Relaxed structures: Zr2N2S

In Zr2N2S, every N atom was replaced by P or As. Each began in the structure of Zr2N2S, and the atoms and the lattice relaxed within its symmetry.

Zr2N2S (P-3m1), relaxed in PBE (GPAW):
{"group": "P-3m1", "cell": {"a": 3.619, "c": 6.437}, "sites": [["N", "2d", "1/3", "2/3", 0.3655], ["S", "1a", 0, 0, 0], ["Zr", "2d", "1/3", "2/3", 0.7038]]}

Zr2N2S (P-3m1), relaxed in r2SCAN+rVV10 (VASP):
{"group": "P-3m1", "cell": {"a": 3.612, "c": 6.422}, "sites": [["N", "2d", "1/3", "2/3", 0.3655], ["S", "1a", 0, 0, 0], ["Zr", "2d", "1/3", "2/3", 0.7047]]}

Zr2P2S (P-3m1), relaxed in PBEsol (VASP) (doubtful: it relaxed to a cell whose proportions differ from the given one's by over 8%):
{"group": "P-3m1", "cell": {"a": 3.709, "c": 7.369}, "sites": [["P", "2d", "1/3", "2/3", 0.4185], ["S", "1a", 0, 0, 0], ["Zr", "2d", "1/3", "2/3", 0.7778]]}

Zr2P2S (P-3m1), relaxed in PBE (GPAW):
{"group": "P-3m1", "cell": {"a": 3.861, "c": 7.332}, "sites": [["P", "2d", "1/3", "2/3", 0.4079], ["S", "1a", 0, 0, 0], ["Zr", "2d", "1/3", "2/3", 0.7702]]}

Zr2P2S (P-3m1), relaxed in r2SCAN+rVV10 (VASP):
{"group": "P-3m1", "cell": {"a": 3.923, "c": 7.257}, "sites": [["P", "2d", "1/3", "2/3", 0.4], ["S", "1a", 0, 0, 0], ["Zr", "2d", "1/3", "2/3", 0.7649]]}

Zr2As2S (P-3m1), unstable to distortion according to a learned potential, relaxed in PBEsol (VASP):
{"group": "P-3m1", "cell": {"a": 3.695, "c": 8.939}, "sites": [["As", "2d", "1/3", "2/3", 0.3513], ["S", "1a", 0, 0, 0], ["Zr", "2d", "1/3", "2/3", 0.8219]]}

Zr2As2S (P-3m1), unstable to distortion according to a learned potential, relaxed in PBE (GPAW):
{"group": "P-3m1", "cell": {"a": 3.772, "c": 9.764}, "sites": [["As", "2d", "1/3", "2/3", 0.3242], ["S", "1a", 0, 0, 0], ["Zr", "2d", "1/3", "2/3", 0.825]]}

Zr2As2S (P-3m1), unstable to distortion according to a learned potential, relaxed in r2SCAN+rVV10 (VASP):
{"group": "P-3m1", "cell": {"a": 3.777, "c": 9.437}, "sites": [["As", "2d", "1/3", "2/3", 0.3332], ["S", "1a", 0, 0, 0], ["Zr", "2d", "1/3", "2/3", 0.8176]]}
